Relaxed structures: MgPd

The outermost plane of Mg on both faces of a (110) film of MgPd was replaced by Al, Ca or In. The film has 8 atoms in its cell. They relaxed, at the in-plane lattice that an earlier step gave it.

A (110) film of MgPd, about 9 Å thick, relaxed in PBE (VASP):
8
Lattice="3.1844 0 0 0 4.5034 0 0 0 19.756" pbc="T T F"
Mg 0 2.252 6.399
Pd 1.592 0 6.662
Pd 1.592 2.252 8.7
Mg 0 0 8.809
Mg 0 2.252 10.947
Pd 1.592 0 11.056
Pd 1.592 2.252 13.094
Mg 0 0 13.357

A (110) film of MgPd, about 9 Å thick, with Al for the outermost Mg, relaxed in PBE (VASP):
8
Lattice="3.1844 0 0 0 4.5034 0 0 0 19.958" pbc="T T F"
Pd 1.592 0 6.694
Al 0 2.252 6.747
Pd 1.592 2.252 8.823
Mg 0 0 8.859
Pd 1.592 0 11.134
Mg 0 2.252 11.099
Al 0 0 13.211
Pd 1.592 2.252 13.264

A (110) film of MgPd, about 9 Å thick, with Ca for the outermost Mg, relaxed in PBE (VASP):
8
Lattice="3.1844 0 0 0 4.5034 0 0 0 19.958" pbc="T T F"
Ca 0 2.252 6.038
Pd 1.592 0 6.776
Pd 1.592 2.252 8.744
Mg 0 0 8.948
Mg 0 2.252 11.01
Pd 1.592 0 11.214
Pd 1.592 2.252 13.182
Ca 0 0 13.92

A (110) film of MgPd, about 9 Å thick, with In for the outermost Mg, relaxed in PBE (VASP):
8
Lattice="3.1844 0 0 0 4.5034 0 0 0 19.958" pbc="T T F"
In 0 2.252 6.398
Pd 1.592 0 6.65
Mg 0 0 8.841
Pd 1.592 2.252 8.887
Pd 1.592 0 11.071
Mg 0 2.252 11.117
Pd 1.592 2.252 13.308
In 0 0 13.559
